Relaxed structures: AuAg2In

In AuAg2In, every In atom was replaced by Sn or Sb. Each began in the structure of AuAg2In, and the atoms and the lattice relaxed within its symmetry.

AuAg2In (P3m1), relaxed in r2SCAN (our DFT code):
{"group": "P3m1", "cell": {"a": 3.064, "c": 9.258}, "sites": [["Ag", "1a", 0, 0, 0.8752], ["Ag", "1c", "2/3", "1/3", 0.1187], ["Au", "1c", "2/3", "1/3", 0.6293], ["In", "1a", 0, 0, 0.3768]]}

AuAg2In (P3m1), relaxed in PBEsol (our DFT code):
{"group": "P3m1", "cell": {"a": 3.021, "c": 9.192}, "sites": [["Ag", "1a", 0, 0, 0.8756], ["Ag", "1c", "2/3", "1/3", 0.1192], ["Au", "1c", "2/3", "1/3", 0.6296], ["In", "1a", 0, 0, 0.3756]]}

AuAg2In (P3m1), relaxed in RPBE (VASP):
{"group": "P3m1", "cell": {"a": 3.15, "c": 9.463}, "sites": [["Ag", "1a", 0, 0, 0.8738], ["Ag", "1c", "2/3", "1/3", 0.1186], ["Au", "1c", "2/3", "1/3", 0.6293], ["In", "1a", 0, 0, 0.3783]]}

AuAg2In (P3m1), relaxed in LDA (SIESTA):
{"group": "P3m1", "cell": {"a": 2.978, "c": 9.193}, "sites": [["Ag", "1a", 0, 0, 0.8766], ["Ag", "1c", "2/3", "1/3", 0.1181], ["Au", "1c", "2/3", "1/3", 0.631], ["In", "1a", 0, 0, 0.3743]]}

AuAg2Sn (P3m1), relaxed in r2SCAN (our DFT code):
{"group": "P3m1", "cell": {"a": 3.087, "c": 9.468}, "sites": [["Ag", "1a", 0, 0, 0.8739], ["Ag", "1c", "2/3", "1/3", 0.1098], ["Au", "1c", "2/3", "1/3", 0.6357], ["Sn", "1a", 0, 0, 0.3806]]}

AuAg2Sn (P3m1), relaxed in PBEsol (our DFT code):
{"group": "P3m1", "cell": {"a": 3.047, "c": 9.36}, "sites": [["Ag", "1a", 0, 0, 0.8747], ["Ag", "1c", "2/3", "1/3", 0.1117], ["Au", "1c", "2/3", "1/3", 0.6354], ["Sn", "1a", 0, 0, 0.3782]]}

AuAg2Sn (P3m1), relaxed in RPBE (VASP):
{"group": "P3m1", "cell": {"a": 3.167, "c": 9.643}, "sites": [["Ag", "1a", 0, 0, 0.8727], ["Ag", "1c", "2/3", "1/3", 0.1112], ["Au", "1c", "2/3", "1/3", 0.6341], ["Sn", "1a", 0, 0, 0.382]]}

AuAg2Sn (P3m1), relaxed in LDA (SIESTA):
{"group": "P3m1", "cell": {"a": 3.012, "c": 9.333}, "sites": [["Ag", "1a", 0, 0, 0.8757], ["Ag", "1c", "2/3", "1/3", 0.1113], ["Au", "1c", "2/3", "1/3", 0.6365], ["Sn", "1a", 0, 0, 0.3765]]}

AuAg2Sb (P3m1), unstable to distortion according to a learned potential, relaxed in r2SCAN (our DFT code):
{"group": "P3m1", "cell": {"a": 3.11, "c": 9.528}, "sites": [["Ag", "1a", 0, 0, 0.8748], ["Ag", "1c", "2/3", "1/3", 0.107], ["Au", "1c", "2/3", "1/3", 0.6416], ["Sb", "1a", 0, 0, 0.3766]]}

AuAg2Sb (P3m1), unstable to distortion according to a learned potential, relaxed in PBEsol (our DFT code):
{"group": "P3m1", "cell": {"a": 3.07, "c": 9.398}, "sites": [["Ag", "1a", 0, 0, 0.8751], ["Ag", "1c", "2/3", "1/3", 0.1091], ["Au", "1c", "2/3", "1/3", 0.6398], ["Sb", "1a", 0, 0, 0.376]]}

AuAg2Sb (P3m1), unstable to distortion according to a learned potential, relaxed in LDA (SIESTA):
{"group": "P3m1", "cell": {"a": 3.035, "c": 9.399}, "sites": [["Ag", "1a", 0, 0, 0.8762], ["Ag", "1c", "2/3", "1/3", 0.1082], ["Au", "1c", "2/3", "1/3", 0.641], ["Sb", "1a", 0, 0, 0.3746]]}
